Relaxed structures: AgGaBr2I2

One point defect at a time was put into AgGaBr2I2: Ga-on-Br antisite (site 1 of 2); Ga-on-Ag antisite; Ag-on-I antisite (site 2 of 2). The perfect cell has 30 atoms. Its lattice was held, and the atoms relaxed.

AgGaBr2I2 (P1), relaxed in HSE06:
30
Lattice="9.6896 3.0456 -5.6335 -0.2719 -0.4531 -11.2495 -3.5219 9.7098 -5.5877" pbc="T T T"
Br 4.121 11.189 -18.221
Ag 2.792 9.163 -16.852
Br 7.645 4.075 -15.422
I 4.783 7.739 -15.439
I -1.79 7.763 -15.426
Br 1.006 10.715 -15.389
Ga 6.255 2.746 -14.06
Ga -0.384 9.387 -14.027
Ga 6.188 9.362 -14.04
I -1.9 4.277 -12.715
I 4.672 4.253 -12.728
I 4.606 10.87 -12.707
Br 1.07 1.504 -12.621
Br 1.004 8.12 -12.601
Br 7.576 8.096 -12.613
Ag -0.325 6.094 -11.231
Ag 6.248 6.07 -11.244
Ag 6.181 12.686 -11.223
I 8.238 4.645 -9.831
I 1.666 4.669 -9.818
Br -2.111 7.646 -9.768
Br 4.461 7.622 -9.781
Ga 3.071 6.293 -8.419
I 1.555 1.184 -7.107
I 1.489 7.8 -7.086
Br 4.459 5.026 -6.992
Ag 3.131 3 -5.623
I 5.121 1.576 -4.21
Br 1.344 4.552 -4.16
Ga -0.046 3.223 -2.798

AgGaBr2I2 (P1), relaxed in PBEsol:
30
Lattice="9.1699 2.8728 -5.5743 -0.2397 -0.4342 -11.1032 -3.3118 9.1381 -5.503" pbc="T T T"
I 7.269 6.888 -18.079
Br 4.074 10.488 -17.983
Ag 2.646 8.642 -16.628
I 4.535 7.159 -15.269
Br 7.277 3.98 -15.246
I -1.677 7.176 -15.246
Br 1.008 10.228 -15.198
Ga 5.945 2.584 -13.889
Ga 5.888 8.815 -13.864
Ga -0.325 8.832 -13.841
Br 1.173 1.367 -12.457
I 4.311 3.998 -12.528
I 4.254 10.229 -12.503
Br 1.116 7.599 -12.432
Ag 5.9 5.735 -11.1
Ag -0.312 5.752 -11.077
Ag 5.843 11.966 -11.075
I 1.577 4.269 -9.718
I 7.789 4.252 -9.742
Br 4.262 7.321 -9.671
I 1.52 10.5 -9.694
Br -1.95 7.339 -9.647
Ga 2.93 5.925 -8.313
I 1.354 1.108 -6.977
I 1.297 7.34 -6.952
Br -1.842 4.709 -6.881
Br 4.37 4.692 -6.904
Ag 2.942 2.845 -5.549
Br 1.305 4.432 -4.12
Ga -0.028 3.035 -2.762

AgGaBr2I2 (P1), relaxed in r2SCAN+rVV10:
30
Lattice="9.0127 2.8543 -5.7274 -0.1956 -0.3785 -11.3135 -3.1945 8.9238 -5.6362" pbc="T T T"
I 7.17 6.783 -18.469
Br 4.191 10.27 -18.479
Ag 8.795 2.503 -17.041
Ag 2.673 8.576 -16.997
I 4.497 6.998 -15.579
Br 7.158 4.051 -15.533
I -1.588 6.995 -15.532
Ga 5.894 2.583 -14.19
Ga 5.858 8.66 -14.192
Ga -0.228 8.656 -14.145
Br 1.3 1.343 -12.796
I 4.243 3.932 -12.788
Br 1.264 7.419 -12.798
I 4.207 10.008 -12.79
Ag 5.832 5.728 -11.362
Ag -0.254 5.725 -11.316
Br 4.231 1.2 -9.852
I 1.57 4.148 -9.898
I 7.656 4.151 -9.944
Br 4.195 7.277 -9.854
I 1.534 10.224 -9.899
Br -1.891 7.273 -9.808
Ga 2.931 5.809 -8.511
Br 4.422 4.572 -7.163
I 1.315 1.081 -7.107
Br -1.663 4.569 -7.117
I 1.28 7.157 -7.109
Ag 2.905 2.878 -5.681
Br 1.268 4.426 -4.173
Ga 0.003 2.958 -2.83

A neutral Ga-on-Br antisite (site 1 of 2) in AgGaBr2I2 (P1), 30-atom cell, relaxed in HSE06:
30
Lattice="9.6896 3.0456 -5.6335 -0.2719 -0.4531 -11.2495 -3.5219 9.7098 -5.5877" pbc="T T T"
Ga 3.296 11.382 -17.882
Ag 2.941 9.228 -16.585
Br 7.57 4.308 -16.129
I -2.054 7.775 -15.365
I 4.762 7.572 -15.263
Br 0.771 10.667 -15.308
Ga 6.944 2.578 -14.636
Ga 6.215 9.249 -13.968
Ga -0.586 9.333 -13.944
I -1.824 4.363 -12.788
Br 1.284 1.637 -12.731
I 4.659 10.824 -12.695
Br 0.896 8.063 -12.626
I 5.068 3.892 -12.481
Br 7.623 8.021 -12.538
Ag -0.272 6.051 -11.155
Ag 6.221 6.061 -11.128
Br -2.159 7.534 -9.764
Br 4.427 7.66 -9.783
I 8.223 4.64 -9.662
I 1.653 4.685 -9.671
Ga 3.072 6.361 -8.35
I 1.387 1.116 -6.969
Br 4.474 5.084 -6.962
I 1.578 7.936 -6.988
Ag 3.121 2.992 -5.697
I 5.178 1.612 -4.426
Br 1.3 4.599 -4.323
Ga 0.044 3.289 -2.835
Ag 0.144 0.079 -0.276

A neutral Ga-on-Br antisite (site 1 of 2) in AgGaBr2I2 (P1), 30-atom cell, relaxed in PBEsol:
30
Lattice="9.1699 2.8728 -5.5743 -0.2397 -0.4342 -11.1032 -3.3118 9.1381 -5.503" pbc="T T T"
I 7.313 6.994 -18.247
Ga 3.35 10.781 -17.507
Ag 2.73 8.664 -16.326
Br 7.215 4.309 -15.832
I -1.885 7.198 -15.241
I 4.53 7 -15.114
Br 0.809 10.193 -15.092
Ga 6.799 2.439 -14.39
Ga 5.906 8.731 -13.813
Ga -0.506 8.77 -13.759
Br 1.302 1.408 -12.557
Br 1.023 7.536 -12.468
I 4.267 10.158 -12.485
I 4.753 3.695 -12.43
Ag 5.9 5.77 -11.06
Ag -0.307 5.69 -11.033
I 1.655 10.567 -9.8
Br -2.019 7.256 -9.673
Br 4.219 7.338 -9.701
I 7.695 4.211 -9.587
I 1.535 4.276 -9.6
Ga 2.914 5.975 -8.278
I 1.2 1.041 -6.858
Br 4.346 4.727 -6.891
I 1.381 7.505 -6.897
Br -1.777 4.691 -6.826
Ag 9.137 2.946 -5.704
Ag 2.982 2.768 -5.591
Br 1.264 4.396 -4.276
Ga 0.033 3.036 -2.805

A neutral Ga-on-Br antisite (site 1 of 2) in AgGaBr2I2 (P1), 30-atom cell, relaxed in r2SCAN:
30
Lattice="9.3498 2.9439 -5.6644 -0.2265 -0.4425 -11.2521 -3.3543 9.3299 -5.5726" pbc="T T T"
Ga 3.427 10.952 -17.85
Ag 2.878 8.899 -16.545
Br 7.396 4.263 -16.054
I -1.888 7.372 -15.419
I 4.635 7.143 -15.273
Br 0.813 10.376 -15.277
Ga 6.81 2.474 -14.612
Ga 6.04 8.878 -14.008
Ga -0.497 8.954 -13.953
I -1.829 4.201 -12.795
Br 1.368 1.551 -12.741
Br 1.031 7.716 -12.658
I 4.42 10.35 -12.698
I 4.902 3.762 -12.559
Ag 6.033 5.905 -11.171
Ag -0.257 5.834 -11.149
I 1.645 10.823 -9.97
Br -2.079 7.348 -9.774
Br 4.288 7.488 -9.805
I 1.623 4.41 -9.695
I 7.915 4.376 -9.669
Ga 2.994 6.124 -8.371
I 1.241 1.03 -6.974
Br 4.44 4.864 -7.011
I 1.465 7.64 -6.976
Br -1.815 4.775 -6.939
Ag 2.993 2.886 -5.722
Br 1.264 4.521 -4.313
Ga 0.049 3.165 -2.828
Ag 0.083 0.061 -0.302

A neutral Ga-on-Ag antisite in AgGaBr2I2 (P1), 30-atom cell, relaxed in HSE06:
30
Lattice="9.6896 3.0456 -5.6335 -0.2719 -0.4531 -11.2495 -3.5219 9.7098 -5.5877" pbc="T T T"
Br 4.112 11.186 -17.968
Ag 2.81 9.029 -16.742
I 4.871 7.487 -15.614
I -2.115 7.994 -15.551
Br 0.954 10.637 -15.432
Br 7.809 4.45 -14.692
Ga 6.161 9.12 -14.114
Ga -0.453 9.299 -14.101
Ga 6.333 2.898 -13.736
Br 1.367 1.659 -12.875
Br 0.953 7.81 -12.93
I -1.808 4.207 -12.785
I 4.463 10.465 -12.802
Br 7.599 7.944 -12.662
I 4.58 4.195 -12.421
Ag -0.357 6.077 -11.221
Ag 6.256 6.071 -11.127
I 8.319 4.624 -9.804
Br -2.185 7.525 -9.778
Br 4.374 7.649 -9.821
I 1.575 4.653 -9.733
Ga 3.018 6.323 -8.43
Br 4.484 5.07 -7.067
I 1.442 7.846 -7.114
I 1.736 1.055 -6.888
Ga 9.168 3.507 -5.924
Ag 3.277 3.043 -5.6
Br 1.331 4.645 -4.425
I 5.472 1.867 -4.257
Ga 0.101 3.299 -2.952

A neutral Ga-on-Ag antisite in AgGaBr2I2 (P1), 30-atom cell, relaxed in PBEsol:
30
Lattice="9.1699 2.8728 -5.5743 -0.2397 -0.4342 -11.1032 -3.3118 9.1381 -5.503" pbc="T T T"
I 7.391 6.698 -18.047
Br 4.068 10.498 -17.743
Ag 2.656 8.533 -16.512
I -2.099 7.522 -15.5
I 4.615 6.945 -15.416
Br 0.966 10.172 -15.211
Br 7.455 4.299 -14.609
Ga -0.46 8.76 -13.972
Ga 5.889 8.572 -13.903
Ga 6.027 2.732 -13.602
Br 0.968 7.254 -12.836
Br 1.505 1.456 -12.725
I 4.168 9.811 -12.525
I 4.273 4.023 -12.29
Ag -0.348 5.737 -11.064
Ag 5.974 5.744 -10.967
I 7.88 4.203 -9.671
I 1.516 4.274 -9.637
Br -2.015 7.221 -9.629
Br 4.268 7.335 -9.619
Ga 2.912 5.945 -8.291
Br 4.395 4.68 -6.954
I 1.267 7.389 -6.975
Br -1.773 4.577 -6.902
I 1.491 0.979 -6.779
Ga 8.517 3.494 -6.042
Ag 3.035 2.861 -5.504
Br 1.27 4.525 -4.343
I 5.115 1.612 -4.187
Ga 0.15 3.078 -2.88

A neutral Ga-on-Ag antisite in AgGaBr2I2 (P1), 30-atom cell, relaxed in r2SCAN:
30
Lattice="9.3498 2.9439 -5.6644 -0.2265 -0.4425 -11.2521 -3.3543 9.3299 -5.5726" pbc="T T T"
Br 4.149 10.742 -17.977
Ag 2.743 8.716 -16.704
I 4.759 7.113 -15.612
I -2.076 7.648 -15.627
Br 0.946 10.358 -15.437
Br 7.614 4.36 -14.762
Ga 6.025 8.769 -14.118
Ga -0.421 8.938 -14.147
Ga 6.172 2.796 -13.772
Br 1.034 7.442 -13.034
Br 1.488 1.503 -12.914
I 4.281 10.032 -12.787
I -1.752 3.981 -12.725
I 4.396 4.097 -12.489
Ag -0.299 5.89 -11.217
Ag 6.087 5.899 -11.142
I 8.044 4.35 -9.821
Br -2.054 7.343 -9.751
Br 4.286 7.46 -9.773
I 1.552 4.38 -9.726
Ga 2.967 6.067 -8.411
Br 4.473 4.808 -7.095
I 1.345 7.533 -7.083
Br -1.829 4.716 -7.008
I 1.599 0.975 -6.872
Ga 8.731 3.493 -6.054
Ag 3.138 2.937 -5.584
Br 1.293 4.577 -4.393
I 5.261 1.686 -4.228
Ga 0.14 3.147 -2.935

A neutral Ag-on-I antisite (site 2 of 2) in AgGaBr2I2 (P1), 30-atom cell, relaxed in HSE06:
30
Lattice="9.6896 3.0456 -5.6335 -0.2719 -0.4531 -11.2495 -3.5219 9.7098 -5.5877" pbc="T T T"
Br 3.95 11.218 -18.129
Ag -3.744 9.221 -16.703
Ag 2.529 9.245 -16.54
I 4.768 7.844 -15.48
Br 7.59 4.142 -15.35
I -2.097 8.245 -14.695
Ga 6.174 2.745 -14.078
Ga 6.213 9.455 -14.114
Ga -0.489 9.984 -13.371
I -1.633 4.204 -13.062
Br 1.17 1.281 -12.836
I 4.553 4.256 -12.779
I 4.703 11.048 -12.799
Br 7.565 8.184 -12.641
Br 1.051 8.3 -12.483
Ag -0.163 6.112 -11.492
Ag 6.186 6.112 -11.495
I 8.525 4.623 -10.309
Br -2.034 7.618 -9.909
I 1.684 11.218 -9.869
I 1.561 4.636 -9.765
Br 4.513 7.493 -9.734
Br 4.382 1.174 -9.602
Ga 3.07 6.199 -8.389
Br 4.449 4.807 -7.064
I 1.56 7.735 -6.992
Ag 0.95 0.906 -6.397
Ag 3.205 2.445 -6.196
Br 1.724 4.276 -4.442
Ga 0.251 3.118 -3.055

A neutral Ag-on-I antisite (site 2 of 2) in AgGaBr2I2 (P1), 30-atom cell, relaxed in PBEsol:
30
Lattice="9.1699 2.8728 -5.5743 -0.2397 -0.4342 -11.1032 -3.3118 9.1381 -5.503" pbc="T T T"
Br 3.974 10.564 -17.948
Ag -3.522 8.714 -16.488
Ag 2.434 8.794 -16.349
I 4.584 7.315 -15.402
Br 7.276 4.085 -15.204
I -1.783 7.582 -14.73
Ga 5.919 8.938 -13.955
Ga 5.894 2.64 -13.947
Ga -0.449 9.348 -13.202
I -1.684 3.936 -12.758
Br 1.262 1.176 -12.644
I 4.234 4.049 -12.598
I 4.347 10.402 -12.589
Br 1.203 7.728 -12.375
Ag -0.131 5.733 -11.334
Ag 5.89 5.789 -11.288
I 7.918 4.211 -10.071
Br -1.829 7.358 -9.817
I 1.611 10.509 -9.804
I 1.439 4.24 -9.605
Br 4.31 7.19 -9.602
Br 4.237 1.272 -9.441
Ga 2.888 5.868 -8.254
Br 4.259 4.489 -6.903
Br -1.845 4.824 -6.936
I 1.35 7.394 -6.877
Ag 0.839 0.448 -6.142
Ag 2.827 2.27 -6.104
Br 1.551 4.106 -4.455
Ga 0.183 2.916 -2.974

A neutral Ag-on-I antisite (site 2 of 2) in AgGaBr2I2 (P1), 30-atom cell, relaxed in r2SCAN:
30
Lattice="9.3498 2.9439 -5.6644 -0.2265 -0.4425 -11.2521 -3.3543 9.3299 -5.5726" pbc="T T T"
Br 4.048 10.781 -18.195
Ag -3.547 8.893 -16.707
Ag 2.495 8.969 -16.526
I 4.72 7.491 -15.576
Br 7.441 4.139 -15.338
I -1.787 7.75 -14.904
Ga 6.07 9.136 -14.157
Ga 6.03 2.693 -14.11
Ga -0.425 9.531 -13.397
I -1.64 3.96 -12.951
Br 1.299 1.188 -12.866
I 4.363 4.111 -12.766
I 4.492 10.624 -12.812
Br 1.233 7.922 -12.551
Ag -0.093 5.858 -11.523
Ag 6 5.951 -11.47
I 8.128 4.349 -10.241
Br -1.866 7.471 -9.929
I 1.672 10.791 -9.904
I 1.471 4.36 -9.689
Br 4.34 7.32 -9.737
Br 4.279 1.284 -9.565
Ga 2.95 5.995 -8.361
Br 4.347 4.631 -7.022
Br -1.889 4.966 -7.02
I 1.42 7.526 -6.976
Ag 0.89 0.532 -6.287
Ag 2.912 2.327 -6.254
Br 1.586 4.182 -4.491
Ga 0.223 2.966 -3.034

A neutral Ag-on-I antisite (site 2 of 2) in AgGaBr2I2 (P1), 30-atom cell, relaxed in r2SCAN+rVV10:
30
Lattice="9.0127 2.8543 -5.7274 -0.1956 -0.3785 -11.3135 -3.1945 8.9238 -5.6362" pbc="T T T"
I 7.351 6.624 -18.674
Br 4.146 10.309 -18.44
Ag 2.494 8.643 -16.612
I 4.647 7.114 -15.698
Br 7.354 4.152 -15.329
I -1.547 7.277 -15.197
Ga 5.937 8.79 -14.259
Ga 5.89 2.663 -14.218
Ga -0.406 9.106 -13.589
Br 1.391 1.161 -12.987
I 4.296 10.194 -12.91
I 4.185 3.973 -12.828
Br 1.314 7.576 -12.715
Ag -0.085 5.641 -11.583
Ag 5.775 5.813 -11.493
Ag -0.129 -0.342 -11.217
I 7.749 4.123 -10.265
I 1.647 10.35 -10.055
Br -1.709 7.272 -9.95
Br 4.198 7.196 -9.782
I 1.427 4.131 -9.739
Br 4.16 1.372 -9.619
Ga 2.858 5.809 -8.42
Br 4.248 4.471 -7.057
Br -1.67 4.744 -7.053
I 1.297 7.321 -7.063
Ag 0.634 0.425 -6.554
Ag 2.637 2.238 -6.327
Br 1.466 4.117 -4.539
Ga 0.198 2.835 -3.049
